Relaxed structures from a DFT study of Sc on In's site in ZnInGaO4 (R3m)

They can include metastable forms and reference structures, such as a clean host or a free molecule. Learned potentials proposed many of the starting structures, and made any amorphous part.

A periodic cell (Ga9In8O36ScZn9), relaxed in r2SCAN:
63
Lattice="-4.966 -8.6013 0 4.966 -8.6013 0 -1.6553 -4.7785 8.5883" pbc="T T T"
Zn -4.963 -8.604 0.002
O 0.008 -15.284 0.548
O 3.308 -9.568 0.548
O -1.651 -12.424 0.551
O 1.658 -12.427 0.561
O -3.302 -9.563 0.552
O 0.002 -9.563 0.55
O -1.657 -6.689 0.554
O 1.656 -6.693 0.552
O -0.002 -3.823 0.554
O 0.003 -17.203 2.48
Ga 0.005 -15.293 2.525
O -1.651 -14.337 2.509
O 1.658 -14.337 2.524
Ga -1.65 -12.424 2.521
Ga 1.658 -12.425 2.523
O -3.307 -11.47 2.513
O 0.003 -11.47 2.514
O 3.315 -11.468 2.522
Ga -3.309 -9.556 2.526
Ga 0.003 -9.561 2.52
Ga 3.315 -9.558 2.525
O -1.651 -8.601 2.512
O 1.659 -8.603 2.51
Ga -1.655 -6.69 2.525
Ga 1.658 -6.691 2.523
O 0.002 -5.734 2.512
Ga 0.001 -3.821 2.525
O -1.629 -18.141 4.474
O -3.308 -15.293 4.481
O -0.002 -15.322 4.474
O -4.964 -12.423 4.484
O -1.653 -12.425 4.475
O 1.658 -12.424 4.477
O 0.001 -9.558 4.474
O -3.332 -9.543 4.472
O -1.653 -6.692 4.485
Sc 0.001 -17.202 5.538
In -1.652 -14.339 5.544
In 1.654 -14.339 5.545
In -3.312 -11.461 5.543
In 0.004 -11.468 5.545
In 3.313 -11.463 5.546
In -1.661 -8.603 5.544
In 1.66 -8.603 5.543
In 0 -5.732 5.558
O -1.62 -16.267 6.594
O -3.308 -13.375 6.611
O -0.002 -13.383 6.604
O -4.963 -10.466 6.594
O -1.658 -10.51 6.605
O 1.659 -10.507 6.606
O -3.348 -7.669 6.593
O -0.001 -7.647 6.61
O -1.658 -4.776 6.617
Zn -1.652 -16.253 8.56
Zn -3.308 -13.381 8.58
Zn 0.003 -13.386 8.576
Zn -4.963 -10.51 8.559
Zn -1.655 -10.514 8.579
Zn 1.66 -10.515 8.578
Zn -3.313 -7.652 8.559
Zn 0.002 -7.648 8.579

A periodic cell (Ga9In8O36ScZn9, charge +2), relaxed in r2SCAN:
63
Lattice="-4.966 -8.6013 0 4.966 -8.6013 0 -1.6553 -4.7785 8.5883" pbc="T T T"
Zn 1.651 -8.606 0.011
Zn 1.641 -14.272 0.136
Zn 0.068 -11.522 0.126
O -1.654 -12.439 0.51
O -0.014 -9.595 0.493
O -3.324 -9.541 0.541
O -1.666 -6.651 0.537
O -0.008 -15.308 0.558
O 1.757 -12.386 0.643
O 3.348 -9.558 0.556
O 1.628 -6.685 0.557
O 0.002 -3.812 0.553
Ga -0.009 -15.267 2.5
O -1.668 -14.332 2.515
O 1.651 -14.342 2.517
Ga -1.639 -12.421 2.455
O -3.294 -11.472 2.518
O 0.016 -11.469 2.451
Ga -3.281 -9.562 2.476
Ga -0.01 -9.564 2.507
Ga 3.3 -9.564 2.492
O -1.646 -8.584 2.472
O 1.634 -8.6 2.476
Ga -1.646 -6.674 2.54
Ga 1.658 -6.697 2.522
Ga 0.01 -3.797 2.516
Ga 1.685 -12.414 2.571
O 3.343 -11.466 2.615
O 0.025 -5.708 2.618
O 0.028 -17.188 2.697
O -1.691 -18.133 4.429
O -1.588 -12.394 4.406
O -0.049 -15.232 4.49
O 1.614 -12.448 4.49
O -3.272 -9.611 4.472
O -0.032 -9.576 4.462
O -1.652 -6.683 4.495
O -3.214 -15.342 4.558
O -4.937 -12.312 4.57
Sc 0.075 -17.16 5.135
In -1.635 -14.225 5.442
In -3.196 -11.498 5.421
In 3.239 -11.441 5.475
In 1.622 -8.674 5.518
In 0.01 -5.72 5.532
In 1.667 -14.33 5.586
In -0.009 -11.471 5.562
In -1.64 -8.584 5.567
O -3.371 -7.68 6.522
O -3.275 -13.352 6.578
O -0.036 -13.413 6.62
O 1.6 -10.55 6.595
O -1.705 -10.517 6.596
O 0.049 -7.638 6.598
O -1.631 -4.719 6.584
O -0.568 -18.429 6.791
O -1.333 -17.106 6.801
Zn -3.292 -7.646 8.489
Zn -1.649 -4.771 8.532
Zn -3.302 -13.356 8.572
Zn -1.655 -10.494 8.566
Zn 1.635 -10.537 8.559
Zn 0.003 -7.642 8.564

A periodic cell (Ga25In24O100ScZn25), relaxed in r2SCAN:
175
Lattice="-8.2766 -4.7785 8.5883 0 9.557 8.5883 -8.2766 4.7785 -8.5883" pbc="T T T"
Ga -9.93 3.823 -6.062
Ga -6.622 3.823 -6.062
O -8.276 4.778 -6.094
Ga -8.275 6.689 -6.062
O -9.899 3.841 -4.113
O -6.653 3.841 -4.114
O -8.276 6.653 -4.113
Sc -8.276 4.778 -3.054
In -13.241 1.912 -3.043
In -9.927 1.922 -3.045
In -6.626 1.922 -3.045
In -3.312 1.912 -3.043
In -11.575 4.777 -3.045
In -4.977 4.777 -3.045
In -9.925 7.636 -3.044
In -6.628 7.637 -3.045
In -8.276 10.511 -3.043
O -11.582 2.87 -1.985
O -8.277 2.92 -1.999
O -4.971 2.87 -1.986
O -9.885 5.707 -1.998
O -6.668 5.708 -1.999
O -8.276 8.595 -1.986
Zn -11.586 2.868 -0.015
Zn -8.276 2.871 -0.029
Zn -4.967 2.868 -0.014
Zn -9.928 5.732 -0.029
Zn -6.624 5.732 -0.029
Zn -8.276 8.6 -0.015
O -9.929 1.914 0.55
O -11.584 4.78 0.55
O -9.931 7.643 0.55
O -6.622 7.643 0.55
O -13.242 1.912 0.551
O -6.624 1.913 0.55
O -3.311 1.912 0.552
O -8.276 4.779 0.556
O -4.969 4.78 0.55
O -8.277 10.512 0.551
Ga -11.587 -0.955 2.523
Ga -8.276 -0.956 2.524
Ga -4.964 -0.956 2.523
O -13.242 0 2.508
O -9.931 0.001 2.504
O -6.62 0 2.505
O -3.308 0 2.509
Ga -13.242 1.911 2.522
Ga -9.93 1.912 2.523
Ga -6.621 1.912 2.523
Ga -3.309 1.911 2.523
O -14.896 2.866 2.509
O -11.587 2.866 2.506
O -8.275 2.866 2.51
O -4.964 2.866 2.506
O -1.654 2.866 2.509
Ga -14.897 4.778 2.523
Ga -11.585 4.779 2.522
Ga -8.276 4.778 2.522
Ga -4.966 4.779 2.523
Ga -1.654 4.777 2.523
O -13.24 5.733 2.504
O -9.931 5.734 2.509
O -6.62 5.734 2.509
O -3.31 5.733 2.505
Ga -13.241 7.645 2.523
Ga -9.931 7.644 2.522
Ga -6.621 7.644 2.523
Ga -3.31 7.645 2.524
O -11.585 8.6 2.504
O -8.275 8.601 2.506
O -4.966 8.601 2.504
Ga -11.586 10.512 2.523
Ga -8.276 10.513 2.522
Ga -4.966 10.513 2.523
O -9.93 11.468 2.508
O -6.621 11.468 2.508
O -11.591 -0.955 4.474
O -8.276 -0.955 4.474
O -4.961 -0.955 4.474
O -13.248 1.909 4.477
O -9.934 1.911 4.475
O -6.619 1.911 4.476
O -3.305 1.908 4.478
O -14.899 4.775 4.474
O -11.589 4.777 4.475
O -8.277 4.779 4.475
O -4.964 4.777 4.476
O -1.653 4.774 4.474
O -13.242 7.646 4.474
O -9.932 7.648 4.475
O -6.622 7.648 4.475
O -3.311 7.645 4.474
O -11.584 10.516 4.474
O -8.277 10.519 4.477
O -4.969 10.516 4.474
In -8.276 -2.867 5.548
In -9.935 0 5.547
In -6.617 -0.001 5.547
In -11.589 2.866 5.549
In -8.276 2.867 5.547
In -4.963 2.866 5.549
In -13.244 5.732 5.547
In -9.933 5.735 5.547
In -6.621 5.735 5.547
In -3.308 5.731 5.547
In -14.897 8.601 5.548
In -11.586 8.604 5.547
In -8.277 8.604 5.549
In -4.967 8.604 5.547
In -1.655 8.601 5.548
O -9.933 -1.912 6.606
O -6.619 -1.912 6.606
O -11.595 0.953 6.606
O -8.276 0.954 6.607
O -4.957 0.953 6.607
O -13.249 3.818 6.606
O -9.933 3.823 6.608
O -6.62 3.822 6.608
O -3.304 3.817 6.607
O -14.899 6.689 6.606
O -11.589 6.691 6.606
O -8.277 6.691 6.608
O -4.964 6.691 6.607
O -1.654 6.689 6.606
O -13.242 9.559 6.606
O -9.931 9.566 6.606
O -6.623 9.565 6.606
O -3.311 9.559 6.606
Zn -9.931 -1.912 8.575
Zn -6.622 -1.911 8.575
Zn -11.588 0.956 8.575
Zn -8.276 0.956 8.576
Zn -4.965 0.956 8.575
Zn -13.243 3.822 8.575
Zn -9.931 3.823 8.576
Zn -6.622 3.824 8.576
Zn -3.31 3.822 8.575
Zn -14.898 6.69 8.575
Zn -11.587 6.69 8.575
Zn -8.276 6.689 8.576
Zn -4.966 6.69 8.576
Zn -1.655 6.69 8.575
Zn -13.243 9.557 8.575
Zn -9.931 9.558 8.575
Zn -6.621 9.558 8.575
Zn -3.31 9.557 8.575
O -8.276 -2.864 9.141
O -9.932 0 9.141
O -6.621 0 9.141
O -11.586 2.868 9.141
O -8.276 2.867 9.142
O -4.967 2.868 9.141
O -13.243 5.734 9.141
O -9.932 5.734 9.142
O -6.621 5.734 9.142
O -3.31 5.734 9.141
O -14.895 8.6 9.141
O -11.587 8.602 9.141
O -8.276 8.601 9.141
O -4.965 8.602 9.141
O -1.658 8.6 9.141
O -8.275 0.955 11.093
Ga -8.276 2.867 11.112
O -9.931 3.822 11.093
O -6.62 3.822 11.093
Ga -9.931 5.734 11.112
Ga -6.62 5.734 11.112
O -11.587 6.69 11.093
O -8.275 6.69 11.093
O -4.964 6.689 11.093
O -8.276 2.867 13.062
O -9.932 5.734 13.062
O -6.621 5.734 13.062
O -8.276 4.779 15.197
Zn -8.276 4.779 17.169

A periodic cell (Ga9In8O36ScZn9), relaxed in HSE06:
63
Lattice="-4.966 -8.6013 0 4.966 -8.6013 0 -1.6553 -4.7785 8.5883" pbc="T T T"
O 0.005 -15.285 0.556
O -1.652 -12.423 0.555
O 1.657 -12.426 0.565
O -3.306 -9.56 0.56
O 0 -9.562 0.555
O 3.307 -9.565 0.556
O -1.659 -6.688 0.555
O 1.655 -6.691 0.555
O -0.003 -3.821 0.555
O 0.004 -17.204 2.497
Ga 0.005 -15.291 2.529
O -1.652 -14.338 2.515
O 1.66 -14.339 2.528
Ga -1.651 -12.425 2.523
Ga 1.66 -12.426 2.526
O -3.308 -11.472 2.518
O 0.004 -11.47 2.52
O 3.316 -11.47 2.527
Ga -3.306 -9.559 2.53
Ga 0.004 -9.56 2.523
Ga 3.313 -9.561 2.529
O -1.65 -8.601 2.518
O 1.66 -8.603 2.517
Ga -1.653 -6.69 2.523
Ga 1.659 -6.691 2.523
O 0.004 -5.736 2.516
Ga 0.002 -3.824 2.523
O -1.619 -18.137 4.479
O -3.306 -15.293 4.481
O 0 -15.332 4.479
O -4.963 -12.423 4.483
O -1.654 -12.428 4.477
O 1.661 -12.427 4.482
O 0.004 -9.556 4.478
O -3.341 -9.539 4.478
O -1.654 -6.693 4.482
Sc 0 -17.201 5.538
In -1.649 -14.344 5.545
In 1.652 -14.346 5.545
In -3.312 -11.462 5.543
In 0 -11.469 5.543
In 3.318 -11.46 5.546
In -1.662 -8.602 5.544
In 1.667 -8.6 5.544
In 0 -5.734 5.556
O -1.611 -16.271 6.583
O -3.307 -13.377 6.597
O 0 -13.384 6.594
O -4.962 -10.458 6.581
O -1.66 -10.509 6.594
O 1.659 -10.509 6.593
O -3.356 -7.675 6.582
O 0 -7.648 6.597
O -1.661 -4.774 6.601
Zn -1.651 -16.25 8.559
Zn -3.31 -13.38 8.575
Zn 0.001 -13.384 8.574
Zn -4.966 -10.508 8.556
Zn -1.657 -10.512 8.574
Zn 1.658 -10.513 8.575
Zn -3.315 -7.648 8.558
Zn 0 -7.646 8.575
Zn -1.656 -4.779 8.585

A periodic cell (Ga9In8O36ScZn9, charge +1, net moment 1 μB), relaxed in HSE06:
63
Lattice="-4.966 -8.6013 0 4.966 -8.6013 0 -1.6553 -4.7785 8.5883" pbc="T T T"
Zn 1.658 -14.334 0.123
O -0.019 -15.307 0.53
O -1.655 -12.426 0.542
O 1.66 -12.399 0.536
O -1.629 -6.708 0.548
O -3.304 -9.569 0.563
O 0.001 -9.558 0.559
O 3.302 -9.567 0.551
O 1.651 -6.696 0.56
O 0.001 -3.825 0.56
O 1.649 -14.332 2.312
O -0.001 -17.213 2.486
Ga -0.034 -15.319 2.525
O -1.652 -14.341 2.504
Ga -1.655 -12.426 2.514
Ga 1.658 -12.385 2.532
O -3.307 -11.476 2.526
O 0.005 -11.472 2.501
O 3.314 -11.468 2.515
Ga -3.315 -9.573 2.537
Ga 0.006 -9.561 2.52
Ga 3.316 -9.565 2.537
O -1.66 -8.614 2.538
O 1.67 -8.612 2.535
Ga -1.621 -6.713 2.52
Ga 1.659 -6.697 2.521
O 0.006 -5.727 2.535
Ga 0.006 -3.816 2.532
O -1.696 -6.671 4.449
O -1.592 -18.161 4.509
O -3.305 -15.293 4.473
O 0.034 -15.318 4.451
O 1.659 -12.471 4.453
O -4.969 -12.387 4.511
O -1.648 -12.432 4.467
O -3.376 -9.56 4.506
O 0.002 -9.564 4.469
In -1.654 -14.337 5.53
In -0.004 -11.475 5.527
In -1.665 -8.604 5.524
In 1.66 -8.6 5.531
In -0.001 -5.734 5.537
Sc 0.002 -17.171 5.554
In 1.652 -14.344 5.59
In -3.293 -11.474 5.57
In 3.301 -11.473 5.571
O -1.614 -16.258 6.569
O -3.312 -13.382 6.59
O -0.006 -13.384 6.588
O -1.655 -10.506 6.585
O 1.65 -10.518 6.577
O -3.346 -7.673 6.583
O -0.014 -7.643 6.576
O -1.654 -4.78 6.601
O -4.967 -10.459 6.724
Zn -1.677 -16.233 8.543
Zn -3.316 -13.404 8.561
Zn -0.003 -13.382 8.569
Zn -1.639 -10.501 8.558
Zn 1.632 -10.507 8.558
Zn -3.284 -7.638 8.553
Zn -0.004 -7.647 8.557
Zn -1.652 -4.81 8.583

A periodic cell (Ga9In8O36ScZn9, charge +2), relaxed in HSE06:
63
Lattice="-4.966 -8.6013 0 4.966 -8.6013 0 -1.6553 -4.7785 8.5883" pbc="T T T"
Zn 1.644 -8.602 0
Zn 1.635 -14.271 0.149
Zn 0.069 -11.526 0.135
O -1.652 -12.433 0.52
O -0.014 -9.596 0.498
O -3.327 -9.541 0.545
O -1.671 -6.658 0.546
O 0.002 -3.818 0.546
O -0.012 -15.302 0.571
O 3.341 -9.555 0.559
O 1.632 -6.683 0.554
O 1.753 -12.389 0.653
Ga -0.013 -15.274 2.507
O 1.65 -14.35 2.526
O -1.667 -14.33 2.527
Ga -1.641 -12.42 2.452
O -3.296 -11.471 2.521
O 0.016 -11.466 2.46
Ga -3.287 -9.56 2.475
Ga -0.01 -9.558 2.506
Ga 3.3 -9.568 2.488
O -1.65 -8.589 2.488
O 1.634 -8.595 2.485
Ga -1.642 -6.679 2.543
Ga 1.662 -6.694 2.514
Ga 0.014 -3.802 2.504
Ga 1.688 -12.419 2.571
O 3.35 -11.473 2.609
O 0.03 -5.709 2.62
O 0.025 -17.19 2.701
O -1.688 -18.138 4.423
O -1.586 -12.39 4.403
O -0.052 -15.256 4.502
O 1.619 -12.449 4.488
O -3.294 -9.601 4.48
O -0.034 -9.573 4.461
O -1.639 -6.677 4.496
O -3.209 -15.34 4.565
O -4.941 -12.308 4.576
Sc 0.068 -17.165 5.152
In -1.634 -14.217 5.431
In -3.192 -11.497 5.412
In 3.237 -11.442 5.469
In 1.62 -8.674 5.501
In 0.015 -5.718 5.546
In 1.669 -14.335 5.583
In -0.005 -11.467 5.561
In -1.643 -8.582 5.565
O -3.358 -7.673 6.513
O -0.033 -13.409 6.6
O -3.271 -13.349 6.566
O -1.702 -10.518 6.583
O 1.604 -10.544 6.582
O 0.05 -7.642 6.589
O -1.635 -4.718 6.578
O -0.568 -18.415 6.787
O -1.318 -17.119 6.794
Zn -3.294 -7.647 8.491
Zn -1.653 -4.765 8.536
Zn -3.304 -13.361 8.57
Zn -1.662 -10.502 8.562
Zn 1.637 -10.526 8.556
Zn 0.001 -7.642 8.564

A periodic cell (Ga9In8O36ScZn9, charge +2), relaxed in DD-RSH-CAM:
63
Lattice="-4.966 -8.6013 0 4.966 -8.6013 0 -1.6553 -4.7785 8.5883" pbc="T T T"
Zn 1.627 -14.273 0.181
Zn 0.068 -11.532 0.161
O -1.653 -12.436 0.537
O -0.012 -9.588 0.516
O -0.018 -15.303 0.585
O 3.336 -9.555 0.573
O -3.326 -9.54 0.554
O -1.666 -6.659 0.567
O 1.638 -6.683 0.561
O 0.006 -3.818 0.556
O 1.751 -12.392 0.667
Ga -0.017 -15.28 2.514
O 1.647 -14.351 2.522
O -1.669 -14.331 2.537
Ga -1.641 -12.42 2.455
O -3.299 -11.469 2.522
O 0.016 -11.465 2.45
Ga -3.292 -9.557 2.48
Ga -0.012 -9.556 2.508
Ga 3.3 -9.565 2.496
O -1.654 -8.591 2.496
O 1.632 -8.592 2.492
Ga 1.66 -6.693 2.511
Ga 0.013 -3.803 2.504
Ga 1.69 -12.416 2.576
O 3.352 -11.471 2.598
Ga -1.641 -6.681 2.552
O 0.032 -5.708 2.606
O 0.024 -17.191 2.677
O -1.688 -18.143 4.424
O -1.583 -12.385 4.394
O -0.054 -15.261 4.503
O 1.621 -12.447 4.483
O -3.299 -9.603 4.485
O -0.035 -9.575 4.457
O -1.635 -6.674 4.496
O -3.21 -15.344 4.568
O -4.943 -12.307 4.583
Sc 0.065 -17.168 5.169
In -1.635 -14.208 5.403
In -3.185 -11.501 5.389
In 3.232 -11.444 5.46
In 1.614 -8.68 5.478
In 0.018 -5.718 5.547
In 1.669 -14.33 5.572
In -0.004 -11.465 5.554
In -1.639 -8.585 5.556
O -3.267 -13.348 6.548
O -3.338 -7.661 6.508
O -0.035 -13.404 6.579
O -1.699 -10.522 6.568
O 1.604 -10.543 6.562
O 0.052 -7.643 6.576
O -1.636 -4.719 6.567
O -0.579 -18.401 6.793
O -1.308 -17.137 6.798
Zn 3.309 -13.367 8.537
Zn 1.64 -10.523 8.549
Zn -3.291 -7.646 8.503
Zn -3.303 -13.359 8.572
Zn -0.012 -13.38 8.585
Zn -1.663 -10.503 8.561
Zn 0.003 -7.642 8.564

A periodic cell (Ga9In8O36ScZn9), relaxed in DD-RSH-CAM:
63
Lattice="-4.966 -8.6013 0 4.966 -8.6013 0 -1.6553 -4.7785 8.5883" pbc="T T T"
Zn 0 0 0.001
O 0.005 -15.285 0.567
O -1.651 -12.423 0.566
O 1.658 -12.426 0.576
O -3.306 -9.56 0.571
O 0.001 -9.561 0.567
O 3.308 -9.564 0.568
O -1.658 -6.688 0.566
O 1.656 -6.691 0.566
O -0.002 -3.821 0.566
O 0.004 -17.204 2.498
Ga 0.005 -15.292 2.533
O -1.652 -14.338 2.513
O 1.66 -14.339 2.527
Ga -1.651 -12.425 2.527
Ga 1.659 -12.426 2.53
O -3.308 -11.472 2.517
O 0.004 -11.47 2.52
O 3.316 -11.47 2.526
Ga -3.306 -9.559 2.535
Ga 0.004 -9.56 2.528
Ga 3.313 -9.561 2.534
O -1.65 -8.601 2.517
O 1.66 -8.603 2.516
Ga -1.653 -6.69 2.528
Ga 1.659 -6.691 2.528
O 0.004 -5.736 2.515
Ga 0.002 -3.824 2.528
O -1.623 -18.139 4.479
O -3.306 -15.292 4.48
O 0 -15.328 4.478
O -4.963 -12.424 4.482
O -1.654 -12.428 4.477
O 1.66 -12.426 4.482
O 0.004 -9.557 4.478
O -3.339 -9.541 4.479
O -1.654 -6.692 4.482
Sc -0.001 -17.2 5.531
In -1.65 -14.343 5.536
In 1.652 -14.344 5.536
In -3.311 -11.464 5.535
In -0.001 -11.47 5.534
In 3.317 -11.461 5.537
In -1.66 -8.601 5.535
In 1.665 -8.599 5.535
In 0 -5.734 5.546
O -1.615 -16.268 6.575
O -3.309 -13.378 6.587
O 0 -13.383 6.583
O -4.962 -10.463 6.572
O -1.66 -10.508 6.582
O 1.658 -10.509 6.581
O -3.351 -7.672 6.573
O 0 -7.647 6.588
O -1.66 -4.775 6.59
Zn -1.651 -16.25 8.565
Zn -3.31 -13.381 8.579
Zn 0.001 -13.384 8.578
Zn -4.966 -10.509 8.562
Zn -1.657 -10.512 8.578
Zn 1.658 -10.512 8.578
Zn -3.315 -7.648 8.563
Zn 0.001 -7.646 8.579

A periodic cell (Ga9In8O36ScZn9, charge +1, net moment 1 μB), relaxed in DD-RSH-CAM:
63
Lattice="-4.966 -8.6013 0 4.966 -8.6013 0 -1.6553 -4.7785 8.5883" pbc="T T T"
Zn 1.651 -8.605 0.006
Zn 1.662 -14.332 0.193
O -1.65 -12.427 0.541
O -0.007 -15.315 0.573
O 1.667 -12.4 0.585
O -3.316 -9.562 0.571
O -0.014 -9.553 0.562
O 3.323 -9.567 0.573
O -1.642 -6.704 0.585
O 1.642 -6.689 0.563
O -0.003 -3.823 0.561
Ga -0.008 -15.295 2.523
O -1.656 -14.349 2.486
O 1.66 -14.342 2.47
Ga -1.625 -12.443 2.481
Ga 1.654 -12.413 2.524
O 0.005 -11.463 2.494
Ga -3.314 -9.57 2.517
Ga -0.005 -9.562 2.528
Ga 3.311 -9.563 2.525
O 1.655 -8.607 2.515
Ga 1.655 -6.692 2.528
O 0.003 -5.725 2.548
Ga 0.003 -3.823 2.508
O 0.009 -17.209 2.582
O -3.291 -11.485 2.554
O 3.322 -11.475 2.564
O -1.671 -8.618 2.554
Ga -1.645 -6.703 2.554
O -1.575 -12.478 4.437
O -1.632 -18.153 4.484
O -3.299 -15.289 4.488
O 0.007 -15.284 4.463
O 1.632 -12.454 4.46
O -4.951 -12.38 4.511
O -3.376 -9.598 4.526
O -0.002 -9.569 4.488
O -1.663 -6.694 4.488
Sc -0.005 -17.116 5.394
In -3.193 -11.54 5.365
In 3.258 -11.491 5.438
In 0.018 -11.475 5.55
In -1.663 -8.611 5.543
In 1.659 -8.603 5.537
In 0.002 -5.739 5.539
In -1.644 -14.353 5.559
In 1.66 -14.34 5.561
O -3.36 -7.674 6.547
O -1.599 -16.281 6.556
O 0.005 -13.387 6.595
O -3.309 -13.342 6.563
O -1.691 -10.54 6.561
O 1.68 -10.522 6.575
O -0.004 -7.648 6.582
O -1.648 -4.757 6.566
O -0.169 -18.936 6.71
Zn -3.314 -7.647 8.539
Zn -1.643 -16.24 8.555
Zn -3.313 -13.38 8.565
Zn -1.66 -10.521 8.565
Zn 1.649 -10.527 8.574
Zn 0.001 -7.65 8.565
Zn -1.655 -4.786 8.554

A periodic cell (Ga9In8O36ScZn9, charge +1, net moment 1 μB), relaxed in HSE06:
63
Lattice="-4.966 -8.6013 0 4.966 -8.6013 0 -1.6553 -4.7785 8.5883" pbc="T T T"
Zn 1.649 -8.605 0.002
Zn -3.284 -5.738 0.09
O 0.009 -15.306 0.535
O -1.653 -12.423 0.538
O 1.667 -12.415 0.549
O -3.32 -9.564 0.562
O -0.014 -9.558 0.559
O 3.32 -9.564 0.565
O -1.636 -6.71 0.575
O 1.646 -6.689 0.559
O -0.004 -3.823 0.552
Ga 0.003 -15.289 2.516
O -1.648 -14.347 2.482
O 1.662 -14.341 2.461
Ga -1.636 -12.436 2.493
Ga 1.656 -12.424 2.521
O -3.299 -11.481 2.549
O 0.009 -11.471 2.497
O 3.315 -11.476 2.547
Ga -3.32 -9.574 2.515
Ga -0.006 -9.566 2.531
Ga 3.309 -9.564 2.525
O 1.653 -8.607 2.517
Ga -1.649 -6.702 2.548
Ga 1.658 -6.691 2.529
Ga 0.001 -3.821 2.509
O 0.007 -17.203 2.573
O -1.676 -8.621 2.56
O 0.002 -5.725 2.552
O -1.632 -18.15 4.488
O -3.296 -15.287 4.49
O 0.007 -15.283 4.464
O -1.61 -12.458 4.458
O 1.636 -12.451 4.467
O -4.957 -12.384 4.513
O -3.38 -9.59 4.53
O -0.006 -9.568 4.491
O -1.669 -6.692 4.49
Sc -0.012 -17.122 5.42
In -3.235 -11.52 5.445
In 0.01 -11.474 5.549
In 3.271 -11.48 5.475
In 1.656 -8.601 5.54
In -0.001 -5.735 5.538
In -1.646 -14.347 5.56
In 1.655 -14.338 5.567
In -1.667 -8.606 5.551
O -1.6 -16.283 6.571
O -3.313 -13.355 6.587
O -0.001 -13.384 6.607
O -1.684 -10.53 6.584
O 1.675 -10.518 6.589
O -3.364 -7.673 6.561
O -0.005 -7.643 6.588
O -1.65 -4.757 6.581
O -5.013 -10.395 6.662
Zn -1.65 -16.242 8.549
Zn -3.309 -7.644 8.531
Zn -1.657 -4.791 8.549
Zn -3.315 -13.387 8.568
Zn -1.656 -10.52 8.566
Zn 1.646 -10.52 8.571
Zn -0.001 -7.65 8.559
